Relaxed structures: Ga2AlN3

In Ga2AlN3, one Ga atom in 10 was replaced by Ti, Zr or Cd. All runs used one cell of 30 atoms, in which the atoms and the lattice relaxed.

Ti substituting for Ga in Ga2AlN3 (Immm), 1 in 10, spin-polarized, relaxed in PBEsol (VASP):
30
Lattice="4.434 2.0857 -4.4401 4.434 2.0857 4.4401 5.9161 -4.1803 0" pbc="T T T"
N 7.392 -0.004 -3.011
Ga 4.434 2.086 -2.948
Ga 2.964 -0.002 -1.484
Ga 5.913 -0.012 -1.48
Ga 8.871 0.004 -1.48
Ga 11.82 -0.007 -1.484
N 5.911 -2.092 -1.416
N 8.867 -2.093 -1.426
N 5.917 2.084 -1.426
N 8.874 2.083 -1.416
Al 4.43 -2.081 0.006
Al 7.403 -2.083 0.005
N 1.485 -0.005 -0.004
N 4.435 -0.001 0.013
N 7.392 -0.004 -0.007
N 10.349 -0.008 0.013
N 13.299 -0.004 -0.004
Al 4.434 2.086 -0.006
Al 7.381 2.075 0.005
Al 10.354 2.072 0.006
N 5.91 -2.097 1.421
N 8.864 -2.093 1.415
N 5.92 2.085 1.415
N 8.874 2.088 1.421
Ga 2.942 -0.005 1.471
Ga 5.919 -0.008 1.476
Ga 8.865 0 1.476
Ga 11.842 -0.004 1.471
N 7.392 -0.004 3.015
Ti 4.434 2.086 2.961

Zr substituting for Ga in Ga2AlN3 (Immm), 1 in 10, relaxed in PBEsol (VASP):
30
Lattice="4.4766 2.1023 -4.5018 4.4766 2.1023 4.5018 5.9712 -4.2095 0" pbc="T T T"
N 7.462 -0.002 -3.057
Ga 4.477 2.102 -2.966
Ga 3.035 -0.007 -1.498
Ga 5.975 -0.012 -1.5
Ga 8.949 0.007 -1.5
Ga 11.889 0.002 -1.498
N 5.971 -2.051 -1.41
N 8.945 -2.102 -1.442
N 8.953 2.046 -1.41
N 5.979 2.097 -1.442
Al 4.462 -2.063 0.02
Al 7.487 -2.067 0.014
N 1.516 -0.007 0.025
N 4.477 0.004 0.021
N 7.462 -0.002 -0.003
N 10.448 -0.009 0.021
N 13.408 0.002 0.025
Al 4.477 2.102 -0.045
Al 7.437 2.062 0.014
Al 10.463 2.059 0.02
N 5.966 -2.107 1.437
N 8.94 -2.103 1.392
N 5.985 2.099 1.392
N 8.959 2.102 1.437
Ga 2.945 -0.024 1.469
Ga 5.989 -0.031 1.478
Ga 8.936 0.026 1.478
Ga 11.98 0.019 1.469
Zr 4.477 2.102 2.984
N 7.462 -0.002 3.074

Cd substituting for Ga in Ga2AlN3 (Immm), 1 in 10, relaxed in PBEsol (VASP):
30
Lattice="4.4574 2.0986 -4.4703 4.4574 2.0986 4.4703 5.9474 -4.2063 0" pbc="T T T"
N 7.431 -0.004 -3.04
Ga 4.457 2.099 -2.983
Ga 2.979 -0.003 -1.497
Ga 5.951 0.036 -1.498
Ga 8.911 -0.045 -1.498
Ga 11.884 -0.006 -1.497
N 8.923 -2.113 -1.443
N 5.946 -1.955 -1.43
N 8.916 1.946 -1.43
N 5.939 2.104 -1.443
Al 4.448 -2.089 0.012
Al 7.418 -2.089 -0.008
N 4.452 0.019 0.011
N 7.431 -0.004 0.013
N 10.41 -0.028 0.011
Al 4.457 2.099 0.001
Al 7.445 2.08 -0.008
Al 10.414 2.08 0.012
N 1.57 -0.017 0.078
N 13.292 0.008 0.078
N 5.938 -2.116 1.431
N 8.832 -2.08 1.361
N 6.03 2.071 1.361
N 8.924 2.107 1.431
Ga 2.987 -0.005 1.498
Ga 5.955 -0.014 1.488
Ga 8.907 0.005 1.488
Ga 11.875 -0.004 1.498
N 7.431 -0.004 3.036
Cd 4.457 2.099 2.966
